Relaxed structures: CaGa2

Hydrostatic pressure was applied to CaGa2. The atoms and the lattice relaxed at each pressure.

CaGa2 (P63/mmc), at 0.5 GPa, relaxed in PBE (GPAW):
{"group": "P6_3/mmc", "cell": {"a": 4.508, "c": 7.341}, "sites": [["Ca", "2b", 0, 0, 0.25], ["Ga", "4f", "1/3", "2/3", 0.0438]]}

CaGa2 (P63/mmc), at 1 GPa, relaxed in PBE (GPAW):
{"group": "P6_3/mmc", "cell": {"a": 4.496, "c": 7.306}, "sites": [["Ca", "2b", 0, 0, 0.25], ["Ga", "4f", "1/3", "2/3", 0.0438]]}

CaGa2 (P63/mmc), at 2 GPa, relaxed in PBE (GPAW):
{"group": "P6_3/mmc", "cell": {"a": 4.474, "c": 7.24}, "sites": [["Ca", "2b", 0, 0, 0.25], ["Ga", "4f", "1/3", "2/3", 0.0439]]}
